Relaxed structures: Ag2CuIn3

In Ag2CuIn3, every In atom was replaced by Al, Au or Bi. Each began in the structure of Ag2CuIn3, and the atoms and the lattice relaxed within its symmetry.

Ag2CuIn3 (P3m1), unstable to distortion according to a learned potential, relaxed in PBEsol (GPAW):
{"group": "P3m1", "cell": {"a": 3.169, "c": 13.379}, "sites": [["Ag", "1c", "2/3", "1/3", 0.5935], ["Ag", "1c", "2/3", "1/3", 0.9311], ["Cu", "1b", "1/3", "2/3", 0.0729], ["In", "1b", "1/3", "2/3", 0.4186], ["In", "1b", "1/3", "2/3", 0.7632], ["In", "1c", "2/3", "1/3", 0.2207]]}

Ag2CuAl3 (P3m1), relaxed in r2SCAN (VASP):
{"group": "P3m1", "cell": {"a": 2.874, "c": 13.018}, "sites": [["Ag", "1c", "2/3", "1/3", 0.5826], ["Ag", "1c", "2/3", "1/3", 0.9247], ["Al", "1b", "1/3", "2/3", 0.4084], ["Al", "1b", "1/3", "2/3", 0.7553], ["Al", "1c", "2/3", "1/3", 0.2371], ["Cu", "1b", "1/3", "2/3", 0.0918]]}

Ag2CuAu3 (P3m1), relaxed in PBEsol (GPAW):
{"group": "P3m1", "cell": {"a": 2.856, "c": 13.817}, "sites": [["Ag", "1c", "2/3", "1/3", 0.5842], ["Ag", "1c", "2/3", "1/3", 0.9305], ["Au", "1b", "1/3", "2/3", 0.4127], ["Au", "1b", "1/3", "2/3", 0.7565], ["Au", "1c", "2/3", "1/3", 0.234], ["Cu", "1b", "1/3", "2/3", 0.082]]}

Ag2CuBi3 (P3m1), unstable to distortion according to a learned potential, relaxed in PBEsol (GPAW):
{"group": "P3m1", "cell": {"a": 3.384, "c": 14.083}, "sites": [["Ag", "1c", "2/3", "1/3", 0.5977], ["Ag", "1c", "2/3", "1/3", 0.9388], ["Bi", "1b", "1/3", "2/3", 0.4339], ["Bi", "1b", "1/3", "2/3", 0.7694], ["Bi", "1c", "2/3", "1/3", 0.1991], ["Cu", "1b", "1/3", "2/3", 0.061]]}

Ag2CuAu3 (P3m1), held on the lattice of Ag2CuIn3, relaxed in r2SCAN (VASP):
{"group": "P3m1", "cell": {"a": 3.212, "c": 13.52}, "sites": [["Ag", "1c", "2/3", "1/3", 0.5811], ["Ag", "1c", "2/3", "1/3", 0.9326], ["Au", "1b", "1/3", "2/3", 0.4088], ["Au", "1b", "1/3", "2/3", 0.7553], ["Au", "1c", "2/3", "1/3", 0.2333], ["Cu", "1b", "1/3", "2/3", 0.0889]]}

Ag2CuAu3 (P3m1), held on the lattice of Ag2CuIn3, relaxed in PBEsol (GPAW):
{"group": "P3m1", "cell": {"a": 3.169, "c": 13.378}, "sites": [["Ag", "1c", "2/3", "1/3", 0.5822], ["Ag", "1c", "2/3", "1/3", 0.9306], ["Au", "1b", "1/3", "2/3", 0.4103], ["Au", "1b", "1/3", "2/3", 0.7554], ["Au", "1c", "2/3", "1/3", 0.235], ["Cu", "1b", "1/3", "2/3", 0.0865]]}
